Relaxed structures: Ge16Ru4AsP15

A second As atom was put on P sites at different distances from the first, in As-doped Ge4RuP4. All runs used one cell of 36 atoms, in which the atoms and the lattice relaxed.

Ge16Ru4AsP15 (P1), relaxed in HSE06:
36
Lattice="4.2206 5.1442 5.8904 -4.6427 -5.7696 5.8845 5.9302 -5.1407 -5.8884" pbc="T T T"
Ge 3.727 -3.515 -3.388
P 4.709 -4.242 -1.397
Ge 5.81 -2.253 -0.702
Ru 3.172 -5.455 -0.005
Ru 5.079 0.002 0.004
P 0.442 -8.817 0.674
P 2.317 -3.362 0.704
P 7.394 -3.369 0.686
Ge 1.563 -6.807 1.314
Ge 3.458 -1.352 1.314
Ge 8.532 -1.369 1.319
P -0.391 -5.526 1.821
P 4.672 -5.52 1.817
P 1.504 -0.073 1.824
P 6.587 -0.088 1.822
Ge 0.938 -3.788 2.531
Ge 6.005 -3.783 2.517
Ge 2.825 1.674 2.526
P 2.585 -7.653 3.302
P -0.596 -2.208 3.309
P 4.482 -2.196 3.303
Ge 3.898 -5.868 4.037
Ge -1.163 -5.83 4.046
Ge 0.717 -0.418 4.036
Ge 5.79 -0.404 4.038
P -3.13 -4.546 4.485
P 1.956 -4.549 4.495
P 3.832 0.897 4.498
Ge -2.03 -2.566 5.184
Ge 3.066 -2.57 5.186
Ge 4.908 2.863 5.254
Ru 2.319 -0.324 5.877
Ru 4.215 5.133 5.892
P -0.443 -3.673 6.57
Ge 0.676 -1.655 7.159
As 1.708 -2.539 9.201

Ge16Ru4AsP15 (P1), relaxed in PBEsol:
36
Lattice="4.2093 5.1317 5.8813 -4.633 -5.7542 5.8761 5.9204 -5.1307 -5.8815" pbc="T T T"
Ge 3.734 -3.502 -3.388
P 4.692 -4.241 -1.383
Ge 5.786 -2.247 -0.694
Ru 3.173 -5.433 -0.005
Ru 0.001 -0.002 0.003
P 0.461 -8.8 0.657
P 2.33 -3.36 0.691
P 7.396 -3.369 0.67
Ge 1.567 -6.786 1.308
Ge 8.521 -1.365 1.312
Ge 3.458 -1.345 1.308
P -0.398 -5.514 1.808
P 4.657 -5.509 1.803
P 1.494 -0.073 1.811
P 6.566 -0.09 1.808
Ge 0.945 -3.773 2.524
Ge 6.002 -3.768 2.509
Ge 2.828 1.678 2.519
P 2.571 -7.64 3.299
P -0.606 -2.208 3.309
P 4.463 -2.196 3.301
Ge 3.894 -5.854 4.031
Ge -1.159 -5.817 4.04
Ge 0.717 -0.416 4.031
Ge 5.781 -0.401 4.032
P -3.133 -4.543 4.49
P 1.943 -4.547 4.5
P 3.815 0.886 4.503
Ge -2.042 -2.558 5.184
Ge 3.047 -2.563 5.185
Ge 4.88 2.855 5.261
Ru 0.441 -5.744 5.881
Ru 2.319 -0.316 5.87
P -0.428 -3.669 6.546
Ge 0.677 -1.646 7.143
As 1.689 -2.544 9.192

Ge16Ru4AsP15 (P1), relaxed in r2SCAN:
36
Lattice="4.2333 5.161 5.9038 -4.6591 -5.787 5.8984 5.9466 -5.154 -5.9038" pbc="T T T"
Ge 3.736 -3.521 -3.394
P 4.722 -4.25 -1.401
Ge 5.828 -2.258 -0.708
Ru 3.179 -5.469 -0.006
Ru 5.093 0.005 0.003
P 0.438 -8.842 0.676
P 2.321 -3.371 0.707
P 7.412 -3.376 0.687
Ge 1.565 -6.83 1.317
Ge 3.468 -1.359 1.318
Ge 8.556 -1.374 1.321
P -0.391 -5.537 1.825
P 4.688 -5.53 1.82
P 1.511 -0.069 1.828
P 6.609 -0.082 1.825
Ge 0.939 -3.796 2.539
Ge 6.02 -3.788 2.525
Ge 2.833 1.683 2.534
P 2.589 -7.675 3.308
P -0.599 -2.215 3.317
P 4.493 -2.202 3.31
Ge 3.903 -5.887 4.041
Ge 0.715 -0.422 4.041
Ge 5.802 -0.407 4.043
Ge -1.173 -5.852 4.051
P -3.14 -4.557 4.496
P 1.96 -4.559 4.506
P 3.843 0.903 4.509
Ge -2.036 -2.574 5.193
Ge 3.074 -2.576 5.195
Ge 4.924 2.873 5.264
Ru 2.324 -0.322 5.891
Ru 4.227 5.151 5.906
P -0.448 -3.682 6.586
Ge 0.676 -1.662 7.176
As 1.71 -2.546 9.222

Ge8Ru2AsP7 (P1), close pair, relaxed in HSE06:
36
Lattice="4.2381 5.1503 5.912 -4.655 -5.7707 5.8961 5.9454 -5.1457 -5.9043" pbc="T T T"
Ge 3.734 -3.508 -3.399
P 4.717 -4.229 -1.407
Ge 5.822 -2.245 -0.703
Ru 3.195 -5.457 -0.01
Ru 5.096 0.007 0.021
Ru 10.17 -0.01 0.005
P 0.447 -8.828 0.67
P 2.336 -3.358 0.702
P 7.404 -3.374 0.676
Ge 1.627 -6.854 1.307
Ge 8.555 -1.376 1.318
Ge 3.475 -1.348 1.324
As -0.386 -5.539 1.834
P 4.687 -5.519 1.823
P 1.506 -0.072 1.82
P 6.613 -0.084 1.835
Ge 6.026 -3.785 2.522
Ge 2.84 1.667 2.536
Ge 0.988 -3.742 2.561
P 2.609 -7.666 3.317
P -0.599 -2.201 3.309
P 4.504 -2.197 3.314
Ge 3.912 -5.87 4.046
Ge 0.7 -0.405 4.028
Ge -1.2 -5.84 4.12
Ge 5.815 -0.403 4.056
P -3.153 -4.537 4.503
P 1.973 -4.547 4.52
P 3.842 0.886 4.509
Ge -2.024 -2.563 5.193
Ge 3.083 -2.567 5.199
Ge 4.919 2.857 5.274
Ru 2.29 -0.326 5.85
P -0.444 -3.67 6.592
Ge 0.673 -1.649 7.17
As 1.704 -2.535 9.229

Ge8Ru2AsP7 (P1), close pair, relaxed in PBEsol:
36
Lattice="4.2282 5.1382 5.9049 -4.6462 -5.7544 5.8881 5.936 -5.1353 -5.899" pbc="T T T"
Ge 3.74 -3.494 -3.4
P 4.699 -4.226 -1.394
Ge 5.799 -2.238 -0.697
Ru 3.195 -5.434 -0.011
Ru 5.092 0.015 0.023
Ru 10.156 -0.003 0.004
P 0.466 -8.811 0.654
P 2.348 -3.356 0.687
P 7.407 -3.375 0.658
Ge 1.635 -6.835 1.299
Ge 8.544 -1.372 1.31
Ge 3.474 -1.342 1.318
As -0.389 -5.528 1.826
P 4.672 -5.503 1.808
P 1.495 -0.073 1.806
P 6.594 -0.084 1.821
Ge 6.026 -3.767 2.514
Ge 2.843 1.67 2.53
Ge 0.998 -3.723 2.557
P 2.596 -7.652 3.315
P -0.61 -2.202 3.308
P 4.486 -2.195 3.314
Ge 3.909 -5.855 4.039
Ge 0.699 -0.403 4.023
Ge -1.199 -5.827 4.12
Ge 5.807 -0.4 4.051
P -3.157 -4.533 4.51
P 1.961 -4.546 4.528
P 3.824 0.875 4.515
Ge -2.035 -2.555 5.194
Ge 3.065 -2.56 5.2
Ge 4.891 2.849 5.282
Ru 2.288 -0.317 5.841
P -0.428 -3.664 6.57
Ge 0.674 -1.637 7.155
As 1.684 -2.538 9.221

Ge8Ru2AsP7 (P1), close pair, relaxed in r2SCAN:
36
Lattice="4.2511 5.1669 5.9258 -4.6725 -5.7883 5.9113 5.9634 -5.1591 -5.9208" pbc="T T T"
Ge 3.744 -3.514 -3.405
P 4.731 -4.238 -1.412
Ge 5.841 -2.251 -0.709
Ru 3.202 -5.471 -0.011
Ru 5.11 0.009 0.02
Ru 10.2 -0.005 0.002
P 0.443 -8.853 0.673
P 2.339 -3.367 0.705
P 7.424 -3.382 0.678
Ge 1.629 -6.877 1.31
Ge 3.485 -1.355 1.327
Ge 8.581 -1.381 1.32
As -0.383 -5.551 1.841
P 4.704 -5.53 1.825
P 1.514 -0.067 1.824
P 6.637 -0.078 1.837
Ge 6.041 -3.791 2.529
Ge 2.848 1.677 2.544
Ge 0.988 -3.749 2.57
P 2.613 -7.688 3.324
P -0.602 -2.208 3.317
P 4.515 -2.203 3.322
Ge 3.918 -5.889 4.05
Ge 0.699 -0.408 4.034
Ge -1.211 -5.862 4.127
Ge 5.828 -0.407 4.06
P 1.977 -4.558 4.532
P -3.163 -4.549 4.515
P 3.853 0.893 4.52
Ge -2.031 -2.572 5.203
Ge 3.091 -2.574 5.208
Ge 4.934 2.867 5.284
Ru 2.294 -0.325 5.862
P -0.449 -3.679 6.609
Ge 0.673 -1.656 7.188
As 1.705 -2.543 9.251

Ge8Ru2AsP7 (P1), middle pair, relaxed in HSE06:
36
Lattice="4.2381 5.1511 5.9121 -4.6556 -5.7707 5.8958 5.9453 -5.1458 -5.9048" pbc="T T T"
Ge 3.739 -3.528 -3.398
P 4.717 -4.258 -1.406
Ge 5.818 -2.264 -0.702
Ru 3.142 -5.462 -0.051
Ru -0.006 -0.008 0.017
Ru 5.087 0 0.002
P 0.439 -8.82 0.677
P 2.312 -3.368 0.69
P 7.428 -3.364 0.685
Ge 1.558 -6.806 1.307
Ge 3.464 -1.359 1.31
Ge 8.565 -1.365 1.33
P -0.393 -5.524 1.823
As 4.695 -5.532 1.834
P 1.513 -0.069 1.833
P 6.605 -0.087 1.821
Ge 0.943 -3.789 2.532
Ge 6.071 -3.734 2.549
Ge 2.834 1.686 2.535
P 2.58 -7.655 3.311
P -0.592 -2.208 3.318
P 4.494 -2.188 3.305
Ge 5.79 -0.39 4.034
Ge 3.876 -5.878 4.113
Ge -1.166 -5.832 4.051
Ge 0.725 -0.418 4.05
P -3.13 -4.544 4.507
P 1.949 -4.539 4.515
P 3.842 0.915 4.507
Ge -2.03 -2.564 5.196
Ge 3.088 -2.566 5.197
Ge 4.921 2.878 5.271
Ru 2.342 -0.32 5.89
P -0.437 -3.678 6.585
Ge 0.741 -1.697 7.169
As 1.733 -2.545 9.236

Ge8Ru2AsP7 (P1), middle pair, relaxed in PBEsol:
36
Lattice="4.2287 5.1394 5.9045 -4.647 -5.7553 5.8874 5.9354 -5.1353 -5.8988" pbc="T T T"
Ru 5.935 -5.134 -5.881
Ge 3.746 -3.516 -3.399
P 4.699 -4.258 -1.391
Ge 5.795 -2.258 -0.695
Ru 3.14 -5.44 -0.054
P 0.457 -8.801 0.66
P 2.322 -3.367 0.675
Ge 1.561 -6.783 1.3
Ge 3.462 -1.352 1.303
Ge 8.554 -1.36 1.324
P -0.401 -5.511 1.809
As 4.684 -5.521 1.826
P 1.504 -0.066 1.821
P 6.584 -0.088 1.806
Ge 0.95 -3.775 2.525
Ge 6.073 -3.716 2.543
Ge 2.839 1.693 2.53
P 2.564 -7.641 3.308
P -0.6 -2.209 3.317
P 4.475 -2.187 3.302
Ge -1.162 -5.818 4.045
Ge 0.725 -0.415 4.046
Ge 5.78 -0.386 4.028
Ge 3.869 -5.865 4.113
P -3.134 -4.542 4.515
P 1.935 -4.536 4.521
P 3.825 0.907 4.512
Ge -2.041 -2.555 5.196
Ge 3.07 -2.559 5.195
Ge 4.893 2.872 5.278
Ru 0.435 -5.748 5.89
Ru 2.342 -0.31 5.883
P -0.421 -3.674 6.561
P 1.496 1.772 6.567
Ge 0.748 -1.691 7.153
As 1.716 -2.549 9.23

Ge8Ru2AsP7 (P1), middle pair, relaxed in r2SCAN:
36
Lattice="4.251 5.1678 5.9262 -4.6734 -5.7881 5.9113 5.9637 -5.1594 -5.9219" pbc="T T T"
Ru 5.957 -5.167 -5.905
Ge 3.749 -3.533 -3.405
P 4.73 -4.267 -1.411
Ge 5.837 -2.27 -0.708
Ru 3.149 -5.477 -0.054
Ru 5.102 0.003 0
P 0.435 -8.845 0.679
P 2.316 -3.377 0.692
P 7.448 -3.371 0.687
Ge 1.56 -6.829 1.31
Ge 3.474 -1.365 1.314
Ge 8.59 -1.37 1.332
P -0.392 -5.536 1.827
As 4.715 -5.542 1.839
P 1.521 -0.064 1.837
P 6.629 -0.081 1.823
Ge 0.943 -3.796 2.54
Ge 2.842 1.695 2.544
Ge 6.087 -3.74 2.557
P 2.584 -7.678 3.318
P -0.596 -2.215 3.326
P 4.506 -2.194 3.314
Ge 5.805 -0.394 4.039
Ge -1.176 -5.852 4.057
Ge 3.881 -5.897 4.117
Ge 0.722 -0.421 4.055
P -3.141 -4.555 4.52
P 1.953 -4.55 4.525
P 3.854 0.921 4.518
Ge -2.037 -2.572 5.207
Ge 3.096 -2.573 5.206
Ge 4.937 2.887 5.281
Ru 2.346 -0.319 5.904
P -0.442 -3.688 6.603
Ge 0.742 -1.705 7.188
As 1.734 -2.551 9.259

Ge8Ru2AsP7 (P1), far pair, relaxed in HSE06:
36
Lattice="4.2376 5.1504 5.9116 -4.655 -5.7707 5.8959 5.9454 -5.1458 -5.9044" pbc="T T T"
Ge 3.738 -3.52 -3.4
P 4.708 -4.235 -1.391
Ge 5.838 -2.252 -0.705
Ru 3.174 -5.461 -0.01
P 2.329 -3.37 0.704
P 7.415 -3.367 0.694
Ge 1.562 -6.818 1.307
Ge 3.528 -1.396 1.311
Ge 8.551 -1.365 1.318
P -0.389 -5.526 1.827
P 4.684 -5.522 1.812
As 1.518 -0.081 1.84
P 6.608 -0.084 1.831
Ge 0.939 -3.781 2.535
Ge 6.028 -3.792 2.525
Ge 2.883 1.726 2.56
P 2.591 -7.649 3.301
P -0.61 -2.207 3.319
P 4.511 -2.205 3.322
Ge 3.891 -5.858 4.029
Ge -1.162 -5.835 4.057
Ge 0.686 -0.425 4.112
Ge 5.81 -0.402 4.05
P -3.144 -4.56 4.488
P 1.958 -4.535 4.5
P 3.856 0.902 4.527
Ge -2.044 -2.576 5.197
Ge 3.071 -2.56 5.201
Ge 4.932 2.869 5.271
Ru 0.451 -5.768 5.897
Ru 5.482 -5.781 5.859
Ru 2.33 -0.317 5.91
P -0.43 -3.666 6.581
P 4.667 -3.676 6.57
Ge 0.686 -1.649 7.183
As 1.724 -2.538 9.227

Ge8Ru2AsP7 (P1), far pair, relaxed in PBEsol:
36
Lattice="4.2282 5.1386 5.9035 -4.6466 -5.7554 5.8875 5.9363 -5.1356 -5.898" pbc="T T T"
Ge 3.745 -3.506 -3.402
P 4.69 -4.233 -1.377
Ge 5.816 -2.246 -0.698
Ru 3.174 -5.439 -0.01
P 2.343 -3.368 0.691
P 7.418 -3.366 0.68
Ge 1.565 -6.798 1.299
Ge 3.532 -1.391 1.304
Ge 8.541 -1.358 1.311
P -0.395 -5.513 1.813
P 4.668 -5.511 1.798
As 1.512 -0.082 1.833
P 6.589 -0.083 1.816
Ge 0.946 -3.764 2.529
Ge 6.027 -3.779 2.518
Ge 2.89 1.733 2.556
P 2.575 -7.637 3.297
P -0.62 -2.207 3.319
P 4.496 -2.205 3.321
Ge 3.886 -5.844 4.023
Ge 5.803 -0.399 4.044
Ge -1.157 -5.819 4.051
Ge 0.683 -0.424 4.112
P -3.148 -4.559 4.495
P 1.945 -4.531 4.505
P 3.839 0.891 4.534
Ge -2.056 -2.568 5.196
Ge 3.053 -2.552 5.198
Ge 4.906 2.862 5.278
Ru 5.476 -5.76 5.848
Ru 0.456 -5.743 5.89
Ru 2.331 -0.308 5.903
P 4.675 -3.673 6.543
P -0.415 -3.663 6.557
Ge 0.688 -1.642 7.168
As 1.707 -2.541 9.219

Ge8Ru2AsP7 (P1), far pair, relaxed in r2SCAN:
36
Lattice="4.2503 5.1672 5.9258 -4.673 -5.7882 5.9119 5.964 -5.1595 -5.9218" pbc="T T T"
Ge 3.749 -3.526 -3.408
P 4.723 -4.245 -1.395
Ge 5.857 -2.258 -0.712
Ru 3.181 -5.475 -0.011
P 2.333 -3.38 0.707
P 7.435 -3.374 0.695
Ge 1.565 -6.842 1.31
Ge 3.539 -1.403 1.314
Ge 8.577 -1.369 1.319
P -0.388 -5.539 1.832
P 4.701 -5.532 1.815
As 1.529 -0.075 1.846
P 6.633 -0.078 1.833
Ge 0.938 -3.788 2.544
Ge 6.044 -3.796 2.531
Ge 2.892 1.735 2.569
P 2.596 -7.672 3.309
P -0.614 -2.214 3.328
P 4.521 -2.211 3.329
Ge 3.898 -5.876 4.034
Ge -1.173 -5.856 4.063
Ge 0.684 -0.429 4.118
Ge 5.823 -0.406 4.054
P -3.156 -4.572 4.5
P 1.961 -4.545 4.511
P 3.867 0.908 4.539
Ge -2.052 -2.585 5.207
Ge 3.079 -2.567 5.21
Ge 4.948 2.879 5.281
Ru 0.448 -5.783 5.912
Ru 5.495 -5.795 5.87
Ru 2.335 -0.316 5.924
P -0.437 -3.675 6.599
P 4.675 -3.685 6.587
Ge 0.685 -1.657 7.202
As 1.724 -2.546 9.25
